Relaxed structures: MgTaRu2

Films of MgTaRu2 with (110) faces were cut to different thicknesses. Each has the bulk's composition, and bare surfaces. The in-plane lattice was held at the bulk's, and all atoms relaxed.

The (110) surface of MgTaRu2 (Fm-3m), 4.4 Å film, relaxed in r2SCAN (VASP):
8
Lattice="4.4013 0 0 0 6.2244 0 0 0 15.1903" pbc="T T F"
Mg 2.201 3.112 6.136
Ru 0 1.503 6.598
Ru 0 4.722 6.598
Ta 2.201 0 6.734
Ta 0 3.112 8.456
Ru 2.201 1.61 8.593
Ru 2.201 4.615 8.593
Mg 0 0 9.054

The (110) surface of MgTaRu2 (Fm-3m), 4.4 Å film, relaxed in PBEsol (Quantum ESPRESSO):
8
Lattice="4.3767 0 0 0 6.1895 0 0 0 15.1903" pbc="T T F"
Mg 2.188 3.095 6.079
Ru 0 1.477 6.631
Ru 0 4.712 6.631
Ta 2.188 0 6.72
Ta 0 3.095 8.47
Ru 2.188 1.617 8.559
Ru 2.188 4.572 8.559
Mg 0 0 9.111

The (110) surface of MgTaRu2 (Fm-3m), 6.6 Å film, relaxed in r2SCAN (VASP):
12
Lattice="4.4013 0 0 0 6.2244 0 0 0 17.3806" pbc="T T F"
Mg 2.201 3.112 6.109
Ru 0 1.559 6.58
Ru 0 4.665 6.58
Ta 2.201 0 6.677
Mg 0 0 8.69
Ru 2.201 1.582 8.69
Ta 0 3.112 8.69
Ru 2.201 4.642 8.69
Ta 2.201 0 10.704
Ru 0 1.559 10.801
Ru 0 4.665 10.801
Mg 2.201 3.112 11.271

The (110) surface of MgTaRu2 (Fm-3m), 6.6 Å film, relaxed in PBEsol (Quantum ESPRESSO):
12
Lattice="4.3767 0 0 0 6.1895 0 0 0 17.3806" pbc="T T F"
Mg 2.188 3.095 6.067
Ru 0 1.542 6.601
Ru 0 4.647 6.601
Ta 2.188 0 6.686
Mg 0 0 8.69
Ru 2.188 1.582 8.69
Ta 0 3.095 8.69
Ru 2.188 4.608 8.69
Ta 2.188 0 10.695
Ru 0 1.542 10.78
Ru 0 4.647 10.78
Mg 2.188 3.095 11.313

The (110) surface of MgTaRu2 (Fm-3m), 8.8 Å film, relaxed in r2SCAN (VASP):
16
Lattice="4.4013 0 0 0 6.2244 0 0 0 19.571" pbc="T T F"
Mg 2.201 3.112 6.195
Ru 0 1.553 6.553
Ru 0 4.672 6.553
Ta 2.201 0 6.688
Ta 0 3.112 8.621
Mg 0 0 8.724
Ru 2.201 1.562 8.679
Ru 2.201 4.662 8.679
Mg 2.201 3.112 10.847
Ru 0 1.55 10.892
Ru 0 4.674 10.892
Ta 2.201 0 10.95
Ta 0 3.112 12.883
Ru 2.201 1.559 13.018
Ru 2.201 4.665 13.018
Mg 0 0 13.376

The (110) surface of MgTaRu2 (Fm-3m), 8.8 Å film, relaxed in PBEsol (Quantum ESPRESSO):
16
Lattice="4.3767 0 0 0 6.1895 0 0 0 19.571" pbc="T T F"
Mg 2.188 3.095 6.142
Ru 0 1.533 6.586
Ru 0 4.657 6.586
Ta 2.188 0 6.696
Ta 0 3.095 8.628
Mg 0 0 8.739
Ru 2.188 1.557 8.68
Ru 2.188 4.633 8.68
Mg 2.188 3.095 10.832
Ta 2.188 0 10.943
Ru 0 1.538 10.891
Ru 0 4.652 10.891
Ta 0 3.095 12.875
Ru 2.188 1.562 12.985
Ru 2.188 4.627 12.985
Mg 0 0 13.429
